Relaxed structures: BeZnSTe

Films of BeZnSTe with (11-20) faces were cut to different thicknesses. Each has the bulk's composition, and bare surfaces. Indices refer to the conventional cell of the ordered crystal (R3m). The in-plane lattice was held at the bulk's, and all atoms relaxed.

BeZnSTe (R3m), relaxed in PBE (VASP):
{"group": "R3m", "cell": {"a": 3.924, "c": 19.552}, "sites": [["Be", "3a", 0, 0, 0.0077], ["S", "3a", 0, 0, 0.3699], ["Te", "3a", 0, 0, 0.8832], ["Zn", "3a", 0, 0, 0.4891]]}

The (11-20) surface of BeZnSTe (R3m), 3.9 Å film, relaxed in PBE (VASP):
8
Lattice="6.8999 0 0 -2.2318 6.4201 0 0 0 14.9621" pbc="T T F"
Te 3.762 2.359 6.014
S -1.019 5.398 6.864
Zn 3.216 0.115 7.228
Be 5.661 3.364 7.164
Zn 2.1 3.325 7.734
Be 6.777 0.154 7.798
S 0.097 2.188 8.098
Te 2.646 5.569 8.948

The (11-20) surface of BeZnSTe (R3m), 5.9 Å film, relaxed in PBE (VASP):
12
Lattice="6.8999 0 0 -2.2318 6.4201 0 0 0 16.9242" pbc="T T F"
Te 3.624 2.551 6.102
S -1.119 5.446 6.671
Zn 3.148 0.122 6.757
Be -1.185 3.415 7.087
S -0.019 2.359 8.462
Zn 2.351 2.993 8.462
Te 2.595 5.584 8.462
Be -1.936 6.12 8.462
Be -1.185 3.415 9.837
Zn 3.148 0.122 10.168
S -1.119 5.446 10.254
Te 3.624 2.551 10.822

The (11-20) surface of BeZnSTe (R3m), 7.8 Å film, relaxed in PBE (VASP):
16
Lattice="6.8999 0 0 -2.2318 6.4201 0 0 0 18.8862" pbc="T T F"
Te 3.696 2.531 5.941
Zn 3.118 0.2 6.875
S -1.14 5.475 6.879
Be 5.644 3.417 7.192
Zn 2.275 3.034 8.127
S -0.009 2.324 8.461
Te 2.529 5.592 8.564
Be -2.008 6.318 8.569
Te 3.645 2.382 10.323
Be -0.892 3.108 10.317
S -1.125 5.534 10.426
Zn 1.159 6.244 10.76
Be 6.76 0.207 11.695
S -0.024 2.265 12.008
Zn 2.002 3.41 12.012
Te 2.58 5.741 12.946
